Relaxed structures: B2NP

Films of B2NP with (11-20) faces were cut to different thicknesses. Each has the bulk's composition, and bare surfaces. Indices refer to the conventional cell of the ordered crystal (P3m1). The in-plane lattice was held at the bulk's, and all atoms relaxed.

The (11-20) surface of B2NP (P3m1), 10.1 Å film, relaxed in PBEsol:
28
Lattice="4.8492 0 0 0 4.9803 0 0 0 21.6294" pbc="T T F"
P 1.736 2.384 6.104
B 2.712 3.882 6.7
B 0.017 2.683 7.032
N 4.133 3.959 6.954
P 1.797 0.041 7.838
B 2.613 1.724 7.788
N 4.197 1.65 8.014
B 4.671 4.963 8.045
P 1.817 2.534 9.313
B 2.612 4.219 9.358
B 4.681 2.524 9.467
N 4.199 4.203 9.468
B 4.672 0.008 10.815
P 1.798 0.057 10.815
B 2.607 1.731 10.815
N 4.203 1.72 10.815
B 4.681 2.524 12.162
N 4.199 4.203 12.161
P 1.817 2.534 12.316
B 2.612 4.219 12.271
N 4.197 1.65 13.615
B 4.671 4.963 13.584
P 1.797 0.041 13.791
B 2.613 1.724 13.841
B 0.017 2.683 14.597
N 4.133 3.959 14.675
B 2.712 3.882 14.929
P 1.736 2.384 15.525
